Relaxed structures: Ag6InSn

One point defect at a time was put into Ag6InSn: Ag vacancy (next to 8 Ag, 2 In and 2 Sn); Ag vacancy (next to 8 Ag and 4 Sn); In vacancy. The perfect cell has 32 atoms. Its lattice was held, and the atoms relaxed.

Ag6InSn (P4/mmm), relaxed in PBEsol (VASP):
{"group": "P4/mmm", "cell": {"a": 4.16, "c": 8.3}, "sites": [["Ag", "1c", 0.5, 0.5, 0], ["Ag", "1d", 0.5, 0.5, 0.5], ["Ag", "4i", 0, 0.5, 0.2482], ["In", "1a", 0, 0, 0], ["Sn", "1b", 0, 0, 0.5]]}

A neutral Ag vacancy (next to 8 Ag, 2 In and 2 Sn) in Ag6InSn (P4/mmm), 32-atom cell, relaxed in PBEsol (VASP):
{"group": "Imm2", "cell": {"a": 8.32, "b": 8.32, "c": 16.599}, "sites": [["Ag", "2a", 0, 0, 0.3748], ["Ag", "2a", 0, 0, 0.6241], ["Ag", "2a", 0, 0, 0.8782], ["Ag", "2b", 0, 0.5, 0.1237], ["Ag", "2b", 0, 0.5, 0.3716], ["Ag", "2b", 0, 0.5, 0.6246], ["Ag", "2b", 0, 0.5, 0.8783], ["Ag", "4c", 0.2488, 0.5, 0.2501], ["Ag", "4c", 0.249, 0.5, 0], ["Ag", "4c", 0.2492, 0.5, 0.5011], ["Ag", "4c", 0.2494, 0.5, 0.7489], ["Ag", "8e", 0.2489, 0.251, 0.6241], ["Ag", "8e", 0.2495, 0.2499, 0.3761], ["In", "4d", 0, 0.2421, 0.0043], ["In", "4d", 0, 0.2514, 0.4994], ["Sn", "4d", 0, 0.242, 0.245], ["Sn", "4d", 0, 0.2494, 0.7511]]}

A neutral Ag vacancy (next to 8 Ag and 4 Sn) in Ag6InSn (P4/mmm), 32-atom cell, relaxed in PBEsol (VASP):
{"group": "I4/mmm", "cell": {"a": 8.32, "c": 16.599}, "sites": [["Ag", "2a", 0, 0, 0], ["Ag", "4c", 0, 0.5, 0], ["Ag", "4d", 0, 0.5, 0.25], ["Ag", "4e", 0, 0, 0.2505], ["Ag", "16n", 0, 0.248, 0.375], ["Ag", "16n", 0, 0.2498, 0.1252], ["In", "8f", 0.25, 0.25, 0.25], ["Sn", "8h", 0.2448, 0.2448, 0.5]]}

A neutral In vacancy in Ag6InSn (P4/mmm), 32-atom cell, relaxed in PBEsol (VASP):
{"group": "I4/mmm", "cell": {"a": 8.32, "c": 16.599}, "sites": [["Ag", "8f", 0.25, 0.25, 0.25], ["Ag", "8h", 0.2491, 0.2491, 0.5], ["Ag", "16n", 0, 0.2469, 0.1193], ["Ag", "16n", 0, 0.2486, 0.374], ["In", "2b", 0, 0, 0.5], ["In", "4c", 0, 0.5, 0], ["Sn", "4d", 0, 0.5, 0.25], ["Sn", "4e", 0, 0, 0.2425]]}
